Relaxed structures: Sc4GaTe2Se

One point defect at a time was put into Sc4GaTe2Se: Ga-on-Sc antisite (next to 2 Ga, 1 Se and 3 Te); Te vacancy (site 1 of 2); Te interstitial. The perfect cell has 32 atoms. Its lattice was held, and the atoms relaxed.

Sc4GaTe2Se (P2/m), relaxed in r2SCAN:
{"group": "P2/m", "cell": {"a": 6.97, "b": 3.998, "c": 7.052, "beta": 108.98}, "sites": [["Ga", "1a", 0, 0, 0], ["Sc", "2m", 0.249, 0, 0.7811], ["Sc", "2n", 0.2317, 0.5, 0.2202], ["Se", "1e", 0.5, 0.5, 0], ["Te", "1f", 0, 0.5, 0.5], ["Te", "1g", 0.5, 0, 0.5]]}

Sc4GaTe2Se (P2/m), relaxed in PBEsol:
{"group": "P2/m", "cell": {"a": 6.876, "b": 3.924, "c": 6.973, "beta": 108.79}, "sites": [["Ga", "1a", 0, 0, 0], ["Sc", "2m", 0.2527, 0, 0.7804], ["Sc", "2n", 0.2357, 0.5, 0.2233], ["Se", "1e", 0.5, 0.5, 0], ["Te", "1f", 0, 0.5, 0.5], ["Te", "1g", 0.5, 0, 0.5]]}

A neutral Ga-on-Sc antisite (next to 2 Ga, 1 Se and 3 Te) in Sc4GaTe2Se (P2/m), 32-atom cell, relaxed in r2SCAN:
32
Lattice="4.6778 0 6.6681 -6.97 7.9958 0.0013 -6.97 -7.9958 0.0013" pbc="T T T"
Se -10.429 -1.984 0.042
Se -3.459 -2.014 0.04
Ga -6.941 -0.002 0.016
Se -10.373 1.999 0.017
Se -3.48 1.999 0.024
Ga -6.941 4 0.016
Ga -6.704 -5.997 0.947
Sc -9.182 -4.009 1.484
Sc -5.821 -1.961 1.516
Sc -9.192 0.021 1.497
Sc -2.212 0.011 1.482
Sc -5.842 1.999 1.477
Sc -9.192 3.976 1.497
Sc -5.821 5.959 1.516
Te -4.599 0.023 3.342
Te -4.599 3.975 3.342
Te -4.615 -3.972 3.36
Te -8.085 -1.988 3.361
Te -1.115 -2.01 3.359
Te -8.085 1.999 3.378
Te -1.084 1.999 3.409
Te -4.615 7.969 3.36
Sc -3.47 -5.997 5.119
Sc 0.021 -4.032 5.241
Sc -3.41 -1.966 5.188
Sc -6.949 0.034 5.243
Sc 0.006 -0.022 5.231
Sc -3.383 1.999 5.224
Sc 0.006 4.02 5.231
Sc -3.41 5.964 5.188
Ga -2.288 -3.874 6.626
Ga -2.288 7.872 6.626

A neutral Ga-on-Sc antisite (next to 2 Ga, 1 Se and 3 Te) in Sc4GaTe2Se (P2/m), 32-atom cell, relaxed in PBEsol:
32
Lattice="4.6228 0 6.6061 -6.8755 7.8478 -0.0075 -6.8755 -7.8478 -0.0075" pbc="T T T"
Se -3.421 -1.977 0.03
Se -10.296 -1.947 0.023
Ga -6.855 -0.007 0
Se -10.255 1.962 0.013
Se -3.421 1.962 0.029
Ga -6.855 3.93 0
Ga -6.305 -5.886 0.965
Sc -9.115 -3.921 1.476
Sc -5.72 -1.929 1.516
Sc -9.089 0.016 1.477
Sc -2.239 -0.003 1.484
Sc -5.749 1.962 1.472
Sc -9.089 3.908 1.477
Sc -5.72 5.853 1.516
Te -4.568 -7.817 3.294
Te -4.568 -3.955 3.294
Te -7.977 -1.958 3.316
Te -1.102 -1.966 3.323
Te -4.553 0.027 3.308
Te -7.975 1.962 3.332
Te -1.051 1.962 3.331
Te -4.553 3.896 3.308
Sc -3.397 -5.886 5.102
Sc -3.388 -1.938 5.097
Sc -3.337 1.962 5.133
Sc -3.388 5.862 5.097
Sc 0.024 -3.942 5.186
Sc -6.852 0.018 5.178
Sc 0.036 -0.006 5.17
Sc 0.036 3.93 5.17
Ga -2.277 -3.793 6.566
Ga -2.277 7.717 6.566

A neutral Te vacancy (site 1 of 2) in Sc4GaTe2Se (P2/m), 32-atom cell, relaxed in r2SCAN:
{"group": "C2/m", "cell": {"a": 13.94, "b": 15.992, "c": 8.145, "beta": 125.04}, "sites": [["Ga", "8j", 0.2499, 0.3749, 0.998], ["Sc", "4i", 0.2433, 0.5, 0.2163], ["Sc", "4i", 0.2485, 0, 0.225], ["Sc", "8j", 0.0152, 0.1254, 0.7806], ["Sc", "8j", 0.0162, 0.3775, 0.7787], ["Sc", "8j", 0.2446, 0.2503, 0.2216], ["Se", "2a", 0, 0, 0], ["Se", "2b", 0, 0.5, 0], ["Se", "4g", 0, 0.2527, 0], ["Te", "2c", 0, 0, 0.5], ["Te", "4h", 0, 0.2522, 0.5], ["Te", "8j", 0.2478, 0.3763, 0.4993]]}

A neutral Te vacancy (site 1 of 2) in Sc4GaTe2Se (P2/m), 32-atom cell, relaxed in PBEsol:
{"group": "C2/m", "cell": {"a": 13.751, "b": 15.696, "c": 8.063, "beta": 125.05}, "sites": [["Ga", "8j", 0.2499, 0.125, 0.0018], ["Sc", "4i", 0.2428, 0.5, 0.22], ["Sc", "4i", 0.2468, 0, 0.2272], ["Sc", "8j", 0.0126, 0.1258, 0.7792], ["Sc", "8j", 0.0141, 0.3772, 0.7776], ["Sc", "8j", 0.2444, 0.2502, 0.2251], ["Se", "2a", 0, 0, 0], ["Se", "2b", 0, 0.5, 0], ["Se", "4g", 0, 0.2532, 0], ["Te", "2c", 0, 0, 0.5], ["Te", "4h", 0, 0.252, 0.5], ["Te", "8j", 0.2483, 0.376, 0.4992]]}
